Relaxed structures: Fe2Ni

The crystal structure of Fe2Ni was changed from I4/mmm to Fd-3m or P-3m1. The composition was held, and the atoms and the lattice relaxed within each structure's symmetry.

Fe2Ni (Fd-3m), spin-polarized, relaxed in PBE (VASP):
{"group": "Fd-3m", "origin": 2, "cell": {"a": 6.55}, "sites": [["Fe", "16c", 0, 0, 0], ["Ni", "8b", 0.125, 0.125, 0.625]]}

Fe2Ni (P-3m1), spin-polarized, unstable to distortion according to a learned potential, relaxed in PBE (VASP):
{"group": "P-3m1", "cell": {"a": 2.525, "c": 6.27}, "sites": [["Fe", "2d", "1/3", "2/3", 0.6719], ["Ni", "1a", 0, 0, 0]]}
